Relaxed structures: BeCdSnO4

The Sn and Cd atoms of BeCdSnO4 were arranged in different patterns on the sites that they share. All patterns used one cell of 14 atoms with 4 of these sites, and the atoms and the lattice relaxed.

BeCdSnO4 (P-42c), relaxed in PBEsol (VASP):
{"group": "P-42c", "cell": {"a": 5.004, "c": 7.489}, "sites": [["Be", "2b", 0, 0.5, 0.75], ["Cd", "2f", 0.5, 0.5, 0], ["O", "8n", 0.1811, 0.2891, 0.8657], ["Sn", "2e", 0, 0, 0]]}

BeCdSnO4 (P-42c), relaxed in r2SCAN (VASP):
{"group": "P-42c", "cell": {"a": 5.016, "c": 7.504}, "sites": [["Be", "2b", 0, 0.5, 0.75], ["Cd", "2f", 0.5, 0.5, 0], ["O", "8n", 0.1787, 0.2895, 0.8669], ["Sn", "2e", 0, 0, 0]]}

BeCdSnO4 (P-421m), unstable to distortion according to a learned potential, relaxed in PBEsol (VASP):
{"group": "P-42_1m", "cell": {"a": 5.05, "c": 6.901}, "sites": [["Be", "2c", 0, 0.5, 0.7422], ["Cd", "2a", 0, 0, 0], ["O", "4e", 0.2019, 0.7019, 0.6176], ["O", "4e", 0.2113, 0.2887, 0.8153], ["Sn", "2b", 0, 0, 0.5]]}

BeCdSnO4 (P-421m), unstable to distortion according to a learned potential, relaxed in r2SCAN (VASP):
{"group": "P-42_1m", "cell": {"a": 5.044, "c": 6.972}, "sites": [["Be", "2c", 0, 0.5, 0.7417], ["Cd", "2a", 0, 0, 0], ["O", "4e", 0.2015, 0.7015, 0.6138], ["O", "4e", 0.2094, 0.2906, 0.8152], ["Sn", "2b", 0, 0, 0.5]]}
